Crystal record: PtTiMoSe6 (R3)

PtTiMoSe6 was derived from PtSnMoSe6 (R3; itself made from SnSe2 by substitution) by replacing Sn by Ti.

Structure relaxed by rev-vdW-DF2 in the program VASP. Also run on that structure: revPBE (GPAW) and all-electron LDA (FLEUR).

Computing times, on virtual CPUs of a shared server
Method | k-points | One run
rev-vdW-DF2 (VASP) | 6×6×6 | not given
revPBE (GPAW) | 6×6×6 | 4 min on 8 CPUs
LDA (FLEUR) | 6×6×6 | not given
One run is the wall time to compute the 9-atom cell from scratch, at fixed geometry with those k-points, plus any analysis of its bands, orbitals and charges, which differs between methods.

A machine-learned potential finds that this structure, once disturbed, distorts and gains at least 56 meV per atom. The density of states is a broadened average over interpolated bands, and can be 20% or more from the value at the Fermi level itself. The spins were started parallel, and another order may lie lower.

The crystal is trigonal (R3). Its primitive cell in extended XYZ format, in Å:
9
Lattice="3.0631 1.7685 5.9863 -3.0631 1.7685 5.9863 0 -3.5369 5.9863" pbc="T T T"
Se 1.041 -1.759 10.422
Se -1.006 -1.785 7.537
Se -2.044 -0.022 10.422
Se 2.048 0.021 7.537
Se 1.003 1.781 10.422
Se -1.043 1.763 7.537
Mo 0 0 5.98
Ti 0 0 11.981
Pt 0 0 17.957

Property | Method and value
Formation energy (eV/atom) | rev-vdW-DF2 gives −0.536
Spin moment per atom (μB) | rev-vdW-DF2 gives 0.22, revPBE gives 0.22, LDA gives 0.00
Volume per atom (Å³) | rev-vdW-DF2 gives 21.62
Density of states at E_F (states/eV per atom) | rev-vdW-DF2 gives 0.53, revPBE gives 0.43, LDA gives 0.84

It has no band gap in rev-vdW-DF2, and the states at the Fermi level are mainly Mo d and Se p.